Relaxed structures: Ba2HfOS3

In Ba2HfOS3, every Hf atom was replaced by Ti or Sn. Each began in the structure of Ba2HfOS3, and the atoms and the lattice relaxed within its symmetry.

Ba2HfOS3 (Immm), relaxed in PBEsol+U (our DFT code):
{"group": "Immm", "cell": {"a": 4.118, "b": 4.979, "c": 16.027}, "sites": [["Ba", "4i", 0, 0, 0.3546], ["Hf", "2a", 0, 0, 0], ["O", "2b", 0, 0.5, 0.5], ["S", "2d", 0, 0.5, 0], ["S", "4i", 0, 0, 0.1611]]}

Ba2HfOS3 (Immm), relaxed in MS-PBEl (VASP):
{"group": "Immm", "cell": {"a": 4.146, "b": 5.059, "c": 16.365}, "sites": [["Ba", "4i", 0, 0, 0.3545], ["Hf", "2a", 0, 0, 0], ["O", "2b", 0, 0.5, 0.5], ["S", "2d", 0, 0.5, 0], ["S", "4i", 0, 0, 0.1593]]}

Ba2HfOS3 (Immm), relaxed in optB88-vdW (SIESTA):
{"group": "Immm", "cell": {"a": 4.161, "b": 5.041, "c": 16.292}, "sites": [["Ba", "4i", 0, 0, 0.3544], ["Hf", "2a", 0, 0, 0], ["O", "2b", 0, 0.5, 0.5], ["S", "2d", 0, 0.5, 0], ["S", "4i", 0, 0, 0.1605]]}

Ba2TiOS3 (Immm), unstable to distortion according to a learned potential, relaxed in PBEsol+U (our DFT code):
{"group": "Immm", "cell": {"a": 3.945, "b": 4.9, "c": 15.917}, "sites": [["Ba", "4i", 0, 0, 0.3544], ["O", "2b", 0, 0.5, 0.5], ["S", "2d", 0, 0.5, 0], ["S", "4i", 0, 0, 0.1577], ["Ti", "2a", 0, 0, 0]]}

Ba2TiOS3 (Immm), unstable to distortion according to a learned potential, relaxed in r2SCAN+D3(BJ) (our DFT code):
{"group": "Immm", "cell": {"a": 3.964, "b": 4.91, "c": 16.019}, "sites": [["Ba", "4i", 0, 0, 0.3546], ["O", "2b", 0, 0.5, 0.5], ["S", "2d", 0, 0.5, 0], ["S", "4i", 0, 0, 0.1567], ["Ti", "2a", 0, 0, 0]]}

Ba2TiOS3 (Immm), unstable to distortion according to a learned potential, relaxed in MS-PBEl (VASP):
{"group": "Immm", "cell": {"a": 4.013, "b": 4.957, "c": 16.219}, "sites": [["Ba", "4i", 0, 0, 0.3555], ["O", "2b", 0, 0.5, 0.5], ["S", "2d", 0, 0.5, 0], ["S", "4i", 0, 0, 0.1557], ["Ti", "2a", 0, 0, 0]]}

Ba2TiOS3 (Immm), unstable to distortion according to a learned potential, relaxed in HSE06 (our DFT code):
{"group": "Immm", "cell": {"a": 3.949, "b": 4.926, "c": 16.083}, "sites": [["Ba", "4i", 0, 0, 0.3549], ["O", "2b", 0, 0.5, 0.5], ["S", "2d", 0, 0.5, 0], ["S", "4i", 0, 0, 0.1555], ["Ti", "2a", 0, 0, 0]]}

Ba2TiOS3 (Immm), unstable to distortion according to a learned potential, relaxed in optB88-vdW (SIESTA):
{"group": "Immm", "cell": {"a": 4.013, "b": 4.935, "c": 16.133}, "sites": [["Ba", "4i", 0, 0, 0.3551], ["O", "2b", 0, 0.5, 0.5], ["S", "2d", 0, 0.5, 0], ["S", "4i", 0, 0, 0.1572], ["Ti", "2a", 0, 0, 0]]}

Ba2SnOS3 (Immm), unstable to distortion according to a learned potential, relaxed in PBEsol+U (our DFT code):
{"group": "Immm", "cell": {"a": 4.197, "b": 4.996, "c": 15.791}, "sites": [["Ba", "4i", 0, 0, 0.3579], ["O", "2b", 0, 0.5, 0.5], ["S", "2d", 0, 0.5, 0], ["S", "4i", 0, 0, 0.1615], ["Sn", "2a", 0, 0, 0]]}

Ba2SnOS3 (Immm), unstable to distortion according to a learned potential, relaxed in r2SCAN+D3(BJ) (our DFT code):
{"group": "Immm", "cell": {"a": 4.192, "b": 5.021, "c": 15.939}, "sites": [["Ba", "4i", 0, 0, 0.3574], ["O", "2b", 0, 0.5, 0.5], ["S", "2d", 0, 0.5, 0], ["S", "4i", 0, 0, 0.1605], ["Sn", "2a", 0, 0, 0]]}

Ba2SnOS3 (Immm), unstable to distortion according to a learned potential, relaxed in MS-PBEl (VASP):
{"group": "Immm", "cell": {"a": 4.259, "b": 5.078, "c": 16.112}, "sites": [["Ba", "4i", 0, 0, 0.3587], ["O", "2b", 0, 0.5, 0.5], ["S", "2d", 0, 0.5, 0], ["S", "4i", 0, 0, 0.1594], ["Sn", "2a", 0, 0, 0]]}

Ba2SnOS3 (Immm), unstable to distortion according to a learned potential, relaxed in HSE06 (our DFT code):
{"group": "Immm", "cell": {"a": 4.194, "b": 5.043, "c": 15.981}, "sites": [["Ba", "4i", 0, 0, 0.3578], ["O", "2b", 0, 0.5, 0.5], ["S", "2d", 0, 0.5, 0], ["S", "4i", 0, 0, 0.1595], ["Sn", "2a", 0, 0, 0]]}

Ba2SnOS3 (Immm), unstable to distortion according to a learned potential, relaxed in optB88-vdW (SIESTA):
{"group": "Immm", "cell": {"a": 4.303, "b": 5.085, "c": 16.09}, "sites": [["Ba", "4i", 0, 0, 0.359], ["O", "2b", 0, 0.5, 0.5], ["S", "2d", 0, 0.5, 0], ["S", "4i", 0, 0, 0.1627], ["Sn", "2a", 0, 0, 0]]}

Ba2TiOS3 (Immm), held on the lattice of Ba2HfOS3, relaxed in PBEsol+U (our DFT code):
{"group": "Immm", "cell": {"a": 4.118, "b": 4.979, "c": 16.027}, "sites": [["Ba", "4i", 0, 0, 0.3569], ["O", "2b", 0, 0.5, 0.5], ["S", "2d", 0, 0.5, 0], ["S", "4i", 0, 0, 0.1561], ["Ti", "2a", 0, 0, 0]]}

Ba2TiOS3 (Immm), held on the lattice of Ba2HfOS3, relaxed in r2SCAN+D3(BJ) (our DFT code):
{"group": "Immm", "cell": {"a": 4.129, "b": 5.015, "c": 16.183}, "sites": [["Ba", "4i", 0, 0, 0.3572], ["O", "2b", 0, 0.5, 0.5], ["S", "2d", 0, 0.5, 0], ["S", "4i", 0, 0, 0.1548], ["Ti", "2a", 0, 0, 0]]}

Ba2TiOS3 (Immm), held on the lattice of Ba2HfOS3, relaxed in MS-PBEl (VASP):
{"group": "Immm", "cell": {"a": 4.146, "b": 5.059, "c": 16.367}, "sites": [["Ba", "4i", 0, 0, 0.358], ["O", "2b", 0, 0.5, 0.5], ["S", "2d", 0, 0.5, 0], ["S", "4i", 0, 0, 0.1538], ["Ti", "2a", 0, 0, 0]]}

Ba2TiOS3 (Immm), held on the lattice of Ba2HfOS3, relaxed in HSE06 (our DFT code):
{"group": "Immm", "cell": {"a": 4.13, "b": 5.038, "c": 16.253}, "sites": [["Ba", "4i", 0, 0, 0.3583], ["O", "2b", 0, 0.5, 0.5], ["S", "2d", 0, 0.5, 0], ["S", "4i", 0, 0, 0.1531], ["Ti", "2a", 0, 0, 0]]}

Ba2TiOS3 (Immm), held on the lattice of Ba2HfOS3, relaxed in optB88-vdW (SIESTA):
{"group": "Immm", "cell": {"a": 4.161, "b": 5.041, "c": 16.292}, "sites": [["Ba", "4i", 0, 0, 0.3573], ["O", "2b", 0, 0.5, 0.5], ["S", "2d", 0, 0.5, 0], ["S", "4i", 0, 0, 0.1555], ["Ti", "2a", 0, 0, 0]]}
